Relaxed structures: HgS

In HgS, one Hg atom in 16 was replaced by Na or Ta. All runs used one cell of 32 atoms, in which the atoms and the lattice relaxed.

Na substituting for Hg in HgS (F-43m), 1 in 16, relaxed in r2SCAN (VASP):
{"group": "I-43m", "cell": {"a": 11.876}, "sites": [["Hg", "6b", 0, 0, 0.5], ["Hg", "24g", 0.002, 0.2492, 0.7508], ["Na", "2a", 0, 0, 0], ["S", "8c", 0.1292, 0.1292, 0.8708], ["S", "24g", 0.1244, 0.1244, 0.3747]]}

Na substituting for Hg in HgS (F-43m), 1 in 16, relaxed in PBEsol (VASP):
{"group": "I-43m", "cell": {"a": 11.783}, "sites": [["Hg", "6b", 0, 0, 0.5], ["Hg", "24g", 0.0017, 0.2496, 0.7504], ["Na", "2a", 0, 0, 0], ["S", "8c", 0.1301, 0.1301, 0.8699], ["S", "24g", 0.1244, 0.1244, 0.3746]]}

Ta substituting for Hg in HgS (F-43m), 1 in 16, spin-polarized, relaxed in r2SCAN (VASP):
{"group": "I-43m", "cell": {"a": 11.901}, "sites": [["Hg", "6b", 0, 0, 0.5], ["Hg", "24g", 0.0003, 0.2519, 0.2519], ["S", "8c", 0.1145, 0.1145, 0.8855], ["S", "24g", 0.1252, 0.1252, 0.3746], ["Ta", "2a", 0, 0, 0]]}

Ta substituting for Hg in HgS (F-43m), 1 in 16, spin-polarized, relaxed in PBEsol (VASP) (doubtful):
{"group": "I-43m", "cell": {"a": 11.837}, "sites": [["Hg", "6b", 0, 0, 0.5], ["Hg", "24g", 0.0026, 0.2531, 0.2531], ["S", "8c", 0.1127, 0.1127, 0.8873], ["S", "24g", 0.125, 0.125, 0.3748], ["Ta", "2a", 0, 0, 0]]}
